Zr5C2P3 (R-3m)

This crystal was modelled from Zr5C2N3 (R-3m; itself made from ZrN by substitution) by replacing N by P.

PBEsol: plane-wave DFT (VASP), gave the structure
MACE-MPA-0: machine-learned potential, relaxed for itself

Computing times, on virtual CPUs of a shared server
Method | k-points | One run
PBEsol (VASP) | 11×11×11 | 2.8 min on 6 CPUs
LAK (VASP) | 11×11×11 | 5.6 min on 12 CPUs
MACE-MPA-0 | n/a | under 1 s on 1 CPU
One run is the wall time to compute the 10-atom cell from scratch, at fixed geometry with those k-points, plus any analysis of its bands, orbitals and charges, which differs between methods.

The density of states is a broadened average over interpolated bands, and can be 20% or more from the value at the Fermi level itself. The formation energy's elemental references include diamond-cubic C and orthorhombic P.

data_Zr5C2P3
_symmetry_space_group_name_H-M 'R-3m'
_symmetry_Int_Tables_number 166
_cell_length_a 3.5
_cell_length_b 3.5
_cell_length_c 44.612
_cell_angle_alpha 90
_cell_angle_beta 90
_cell_angle_gamma 120
loop_
_atom_site_label
_atom_site_fract_x
_atom_site_fract_y
_atom_site_fract_z
C1 0 0 0.1968
P1 0 0 0.405
P2 0 0 0
Zr1 0 0 0.1102
Zr2 0 0 0.2985
Zr3 0 0 0.5

Property | PBEsol | MACE-MPA-0
Formation energy (eV/atom) | −1.186 | −1.117
Volume per atom (Å³) | 15.78 | 15.97
Bulk modulus (GPa) | n/a | 163
Density of states at E_F (states/eV per atom) | 0.27 | n/a

It has no band gap in PBEsol, and the states at the Fermi level are mainly Zr d.

At 0 K, MACE-MPA-0 finds no imaginary vibration in a supercell of 40 atoms.